Relaxed structures: RuAl2

Films of RuAl2 with (101) faces were cut to different thicknesses. Each has the bulk's composition, and bare surfaces. The in-plane lattice was held at the bulk's, and all atoms relaxed.

The (101) surface of RuAl2 (I4/mmm), 5.9 Å film, relaxed in r2SCAN (VASP):
6
Lattice="3.1226 0 0 -1.5613 4.4964 0 0 0 17.9219" pbc="T T F"
Al 1.561 0.672 6.601
Ru 1.561 3.431 7.515
Al 0 1.641 8.527
Al 0 4.083 9.395
Ru 1.561 2.293 10.407
Al 0 0.556 11.321

The (101) surface of RuAl2 (I4/mmm), 5.9 Å film, relaxed in PBEsol (VASP):
6
Lattice="3.122 0 0 -1.561 4.4904 0 0 0 17.9219" pbc="T T F"
Al 1.561 0.68 6.59
Ru 1.561 3.431 7.51
Al 0 1.639 8.525
Al 0 4.077 9.397
Ru 1.561 2.285 10.412
Al 0 0.546 11.332

The (101) surface of RuAl2 (I4/mmm), 8.8 Å film, relaxed in r2SCAN (VASP):
9
Lattice="3.1226 0 0 -1.5613 4.4964 0 0 0 20.849" pbc="T T F"
Al 1.561 0.671 6.585
Ru 1.561 3.438 7.527
Al 0 1.652 8.471
Al 0 4.122 9.39
Ru 1.561 2.317 10.425
Al 0 0.512 11.459
Al 0 2.983 12.378
Ru 1.561 1.197 13.322
Al 1.561 3.963 14.264

The (101) surface of RuAl2 (I4/mmm), 8.8 Å film, relaxed in PBEsol (VASP):
9
Lattice="3.122 0 0 -1.561 4.4904 0 0 0 20.849" pbc="T T F"
Al 1.561 0.67 6.564
Ru 1.561 3.445 7.528
Al 0 1.654 8.467
Al 0 4.119 9.394
Ru 1.561 2.314 10.425
Al 0 0.508 11.455
Al 0 2.974 12.382
Ru 1.561 1.183 13.321
Al 1.561 3.958 14.285

The (101) surface of RuAl2 (I4/mmm), 11.7 Å film, relaxed in r2SCAN (VASP):
12
Lattice="3.1226 0 0 -1.5613 4.4964 0 0 0 23.7762" pbc="T T F"
Al 1.561 0.665 6.583
Ru 1.561 3.437 7.529
Al 0 1.651 8.474
Al 0 4.12 9.39
Ru 1.561 2.317 10.439
Al 0 0.513 11.415
Al 0 3.032 12.361
Ru 1.561 1.228 13.337
Al 1.561 3.921 14.386
Al 0 1.893 15.302
Ru 1.561 0.107 16.247
Al 1.561 2.879 17.193

The (101) surface of RuAl2 (I4/mmm), 11.7 Å film, relaxed in PBEsol (VASP):
12
Lattice="3.122 0 0 -1.561 4.4904 0 0 0 23.7762" pbc="T T F"
Al 1.561 0.666 6.562
Ru 1.561 3.439 7.53
Al 0 1.65 8.471
Al 0 4.117 9.393
Ru 1.561 2.315 10.438
Al 0 0.513 11.415
Al 0 3.026 12.361
Ru 1.561 1.225 13.338
Al 1.561 3.913 14.384
Al 0 1.89 15.305
Ru 1.561 0.101 16.246
Al 1.561 2.874 17.215

The (101) surface of RuAl2 (I4/mmm), 14.6 Å film, relaxed in r2SCAN (VASP):
15
Lattice="3.1226 0 0 -1.5613 4.4964 0 0 0 26.7033" pbc="T T F"
Al 1.561 0.668 6.58
Ru 1.561 3.436 7.529
Al 0 1.649 8.471
Al 0 4.122 9.389
Ru 1.561 2.316 10.441
Al 0 0.511 11.411
Al 0 3.028 12.352
Ru 1.561 1.227 13.352
Al 1.561 3.923 14.351
Al 0 1.944 15.292
Ru 1.561 0.138 16.262
Al 1.561 2.83 17.314
Al 0 0.806 18.232
Ru 0 3.515 19.174
Al 1.561 1.787 20.123

The (101) surface of RuAl2 (I4/mmm), 14.6 Å film, relaxed in PBEsol (VASP):
15
Lattice="3.122 0 0 -1.561 4.4904 0 0 0 26.7033" pbc="T T F"
Al 1.561 0.671 6.564
Ru 1.561 3.439 7.531
Al 0 1.651 8.469
Al 0 4.121 9.392
Ru 1.561 2.316 10.441
Al 0 0.514 11.412
Al 0 3.025 12.352
Ru 1.561 1.226 13.352
Al 1.561 3.917 14.351
Al 0 1.938 15.292
Ru 1.561 0.136 16.262
Al 1.561 2.821 17.311
Al 0 0.801 18.234
Ru 0 3.503 19.172
Al 1.561 1.781 20.139
